Relaxed structures: W2GeSi3

In W2GeSi3, one W atom in 8 (next to 10 Si) was replaced by V, Nb or Mo. All runs used one cell of 24 atoms, in which the atoms and the lattice relaxed.

V substituting for W (next to 10 Si) in W2GeSi3 (Cmmm), 1 in 8, relaxed in PBEsol:
{"group": "Cmmm", "cell": {"a": 6.435, "b": 15.804, "c": 6.437}, "sites": [["Ge", "4i", 0, 0.1665, 0], ["Ge", "4j", 0, 0.165, 0.5], ["Si", "4i", 0, 0.335, 0], ["Si", "4j", 0, 0.3328, 0.5], ["Si", "16r", 0.2424, 0.4194, 0.2464], ["V", "2b", 0, 0.5, 0], ["W", "2a", 0, 0, 0], ["W", "2c", 0, 0.5, 0.5], ["W", "2d", 0, 0, 0.5], ["W", "8m", 0.25, 0.25, 0.2501]]}

Nb substituting for W (next to 10 Si) in W2GeSi3 (Cmmm), 1 in 8, relaxed in PBEsol:
{"group": "Cmmm", "cell": {"a": 6.467, "b": 15.89, "c": 6.475}, "sites": [["Ge", "4i", 0, 0.1666, 0], ["Ge", "4j", 0, 0.1663, 0.5], ["Nb", "2b", 0, 0.5, 0], ["Si", "4i", 0, 0.3328, 0], ["Si", "4j", 0, 0.3329, 0.5], ["Si", "16r", 0.2468, 0.4183, 0.2511], ["W", "2a", 0, 0, 0], ["W", "2c", 0, 0.5, 0.5], ["W", "2d", 0, 0, 0.5], ["W", "8m", 0.25, 0.25, 0.2509]]}

Mo substituting for W (next to 10 Si) in W2GeSi3 (Cmmm), 1 in 8, relaxed in PBEsol:
{"group": "Cmmm", "cell": {"a": 6.459, "b": 15.811, "c": 6.454}, "sites": [["Ge", "4i", 0, 0.1665, 0], ["Ge", "4j", 0, 0.1662, 0.5], ["Mo", "2b", 0, 0.5, 0], ["Si", "4i", 0, 0.333, 0], ["Si", "4j", 0, 0.3328, 0.5], ["Si", "16r", 0.2461, 0.4186, 0.2497], ["W", "2a", 0, 0, 0], ["W", "2c", 0, 0.5, 0.5], ["W", "2d", 0, 0, 0.5], ["W", "8m", 0.25, 0.25, 0.2499]]}
